Tetragonal CoAlCu2 from first principles

CoAlCu2 was modelled from CoNiCu2 (P4mm; itself made from Co by substitution) by replacing Ni by Al.

VASP relaxed the cell in PBEsol, with PBE PAW potentials (Al, Co, Cu), a 500 eV cutoff, Gaussian smearing of 0.1 eV. That geometry also served for SCAN (VASP). A copy was also relaxed with the machine-learned potential MACE-MPA-0.

Computing times, on virtual CPUs of a shared server
Method | k-points | One run
PBEsol (VASP) | 15×15×5 | 2.7 min on 1 CPU
SCAN (VASP) | 15×15×5 | 9.5 min on 2 CPUs
MACE-MPA-0 | n/a | under 1 s on 1 CPU
One run is the wall time to compute the 4-atom cell from scratch, at fixed geometry with those k-points, plus any analysis of its bands, orbitals and charges, which differs between methods.

The cell's proportions changed by 52% as it relaxed. The plasma energy is the unscreened one, from the bands' slopes on the Fermi surface, which was sampled on a fine grid of its own, and not on the k-mesh. It is not the plasmon's energy, which is shifted by transitions between bands. Among metals that have been measured, Drude fits to optical data mostly come within 10% of such values for simple and noble metals. They are up to about 40% lower for transition metals and their compounds, and lower still for strongly correlated ones. The mean over directions is a root mean square. The spins were started parallel, and another order may lie lower.

The crystal is tetragonal, P4mm (No. 99), with a = 2.903 Å, c = 5.457 Å. Its sites are Co 1a (0, 0, 0.995); Al 1b (1/2, 1/2, 0.765); Cu 1a (0, 0, 0.492), 1b (1/2, 1/2, 0.249).

Property | Method and value
Formation energy (eV/atom) | PBEsol gives −0.156, MACE-MPA-0 gives −0.150
Spin moment per atom (μB) | PBEsol gives 0.06, SCAN gives 0.25
Volume per atom (Å³) | PBEsol gives 11.50, MACE-MPA-0 gives 11.93
Drude plasma energy (mean over directions), in eV | PBEsol gives 4.43

It has no band gap in PBEsol, and the states at the Fermi level are mainly Co d. The force field EAM disagrees on the volume per atom, giving 12.82 Å³.

At 0 K, MACE-MPA-0 finds no imaginary vibration in a supercell of 16 atoms.